Relaxed structures: MgCd2Sn2Se5

In MgCd2Sn2Se5, every Se atom was replaced by S or Te. Each began in the structure of MgCd2Sn2Se5, and the atoms and the lattice relaxed within its symmetry.

MgCd2Sn2Se5 (R-3m), relaxed in r2SCAN (our DFT code):
{"group": "R-3m", "cell": {"a": 4.089, "c": 50.202}, "sites": [["Cd", "6c", 0, 0, 0.104], ["Mg", "3b", 0, 0, 0.5], ["Se", "3a", 0, 0, 0], ["Se", "6c", 0, 0, 0.1969], ["Se", "6c", 0, 0, 0.4055], ["Sn", "6c", 0, 0, 0.2973]]}

MgCd2Sn2Se5 (R-3m), relaxed in PBEsol (our DFT code):
{"group": "R-3m", "cell": {"a": 4.058, "c": 49.526}, "sites": [["Cd", "6c", 0, 0, 0.1039], ["Mg", "3b", 0, 0, 0.5], ["Se", "3a", 0, 0, 0], ["Se", "6c", 0, 0, 0.1972], ["Se", "6c", 0, 0, 0.4055], ["Sn", "6c", 0, 0, 0.2972]]}

MgCd2Sn2Se5 (R-3m), relaxed in mBEEF (VASP):
{"group": "R-3m", "cell": {"a": 4.093, "c": 50.281}, "sites": [["Cd", "6c", 0, 0, 0.396], ["Mg", "3a", 0, 0, 0], ["Se", "3b", 0, 0, 0.5], ["Se", "6c", 0, 0, 0.0949], ["Se", "6c", 0, 0, 0.3035], ["Sn", "6c", 0, 0, 0.2025]]}

MgCd2Sn2Se5 (R-3m), relaxed in HSE06 (our DFT code):
{"group": "R-3m", "cell": {"a": 4.09, "c": 50.131}, "sites": [["Cd", "6c", 0, 0, 0.3959], ["Mg", "3a", 0, 0, 0], ["Se", "3b", 0, 0, 0.5], ["Se", "6c", 0, 0, 0.0944], ["Se", "6c", 0, 0, 0.3031], ["Sn", "6c", 0, 0, 0.2027]]}

MgCd2Sn2S5 (R-3m), relaxed in PBEsol (our DFT code):
{"group": "R-3m", "cell": {"a": 3.89, "c": 47.756}, "sites": [["Cd", "6c", 0, 0, 0.3954], ["Mg", "3a", 0, 0, 0], ["S", "3b", 0, 0, 0.5], ["S", "6c", 0, 0, 0.0938], ["S", "6c", 0, 0, 0.3034], ["Sn", "6c", 0, 0, 0.2031]]}

MgCd2Sn2S5 (R-3m), relaxed in mBEEF (VASP):
{"group": "R-3m", "cell": {"a": 3.929, "c": 48.462}, "sites": [["Cd", "6c", 0, 0, 0.1046], ["Mg", "3b", 0, 0, 0.5], ["S", "3a", 0, 0, 0], ["S", "6c", 0, 0, 0.196], ["S", "6c", 0, 0, 0.4058], ["Sn", "6c", 0, 0, 0.2971]]}

MgCd2Sn2S5 (R-3m), relaxed in HSE06 (our DFT code):
{"group": "R-3m", "cell": {"a": 3.922, "c": 48.32}, "sites": [["Cd", "6c", 0, 0, 0.1047], ["Mg", "3b", 0, 0, 0.5], ["S", "3a", 0, 0, 0], ["S", "6c", 0, 0, 0.1963], ["S", "6c", 0, 0, 0.4063], ["Sn", "6c", 0, 0, 0.2969]]}

MgCd2Sn2Te5 (R-3m), relaxed in PBEsol (our DFT code):
{"group": "R-3m", "cell": {"a": 4.325, "c": 52.515}, "sites": [["Cd", "6c", 0, 0, 0.103], ["Mg", "3b", 0, 0, 0.5], ["Sn", "6c", 0, 0, 0.2978], ["Te", "3a", 0, 0, 0], ["Te", "6c", 0, 0, 0.1983], ["Te", "6c", 0, 0, 0.4041]]}

MgCd2Sn2Te5 (R-3m), relaxed in mBEEF (VASP):
{"group": "R-3m", "cell": {"a": 4.355, "c": 53.073}, "sites": [["Cd", "6c", 0, 0, 0.3973], ["Mg", "3a", 0, 0, 0], ["Sn", "6c", 0, 0, 0.202], ["Te", "3b", 0, 0, 0.5], ["Te", "6c", 0, 0, 0.0963], ["Te", "6c", 0, 0, 0.3022]]}

MgCd2Sn2Te5 (R-3m), relaxed in HSE06 (our DFT code):
{"group": "R-3m", "cell": {"a": 4.365, "c": 53.185}, "sites": [["Cd", "6c", 0, 0, 0.397], ["Mg", "3a", 0, 0, 0], ["Sn", "6c", 0, 0, 0.2021], ["Te", "3b", 0, 0, 0.5], ["Te", "6c", 0, 0, 0.0959], ["Te", "6c", 0, 0, 0.3021]]}

MgCd2Sn2S5 (R-3m), held on the lattice of MgCd2Sn2Se5, relaxed in r2SCAN (our DFT code):
{"group": "R-3m", "cell": {"a": 4.087, "c": 50.218}, "sites": [["Cd", "6c", 0, 0, 0.1043], ["Mg", "3b", 0, 0, 0.5], ["S", "3a", 0, 0, 0], ["S", "6c", 0, 0, 0.1967], ["S", "6c", 0, 0, 0.4061], ["Sn", "6c", 0, 0, 0.297]]}

MgCd2Sn2S5 (R-3m), held on the lattice of MgCd2Sn2Se5, relaxed in PBEsol (our DFT code):
{"group": "R-3m", "cell": {"a": 4.058, "c": 49.524}, "sites": [["Cd", "6c", 0, 0, 0.1042], ["Mg", "3b", 0, 0, 0.5], ["S", "3a", 0, 0, 0], ["S", "6c", 0, 0, 0.1971], ["S", "6c", 0, 0, 0.406], ["Sn", "6c", 0, 0, 0.297]]}

MgCd2Sn2S5 (R-3m), held on the lattice of MgCd2Sn2Se5, relaxed in mBEEF (VASP):
{"group": "R-3m", "cell": {"a": 4.093, "c": 50.285}, "sites": [["Cd", "6c", 0, 0, 0.1045], ["Mg", "3b", 0, 0, 0.5], ["S", "3a", 0, 0, 0], ["S", "6c", 0, 0, 0.1961], ["S", "6c", 0, 0, 0.4059], ["Sn", "6c", 0, 0, 0.297]]}

MgCd2Sn2S5 (R-3m), held on the lattice of MgCd2Sn2Se5, relaxed in HSE06 (our DFT code):
{"group": "R-3m", "cell": {"a": 4.091, "c": 50.107}, "sites": [["Cd", "6c", 0, 0, 0.1044], ["Mg", "3b", 0, 0, 0.5], ["S", "3a", 0, 0, 0], ["S", "6c", 0, 0, 0.1967], ["S", "6c", 0, 0, 0.4061], ["Sn", "6c", 0, 0, 0.297]]}
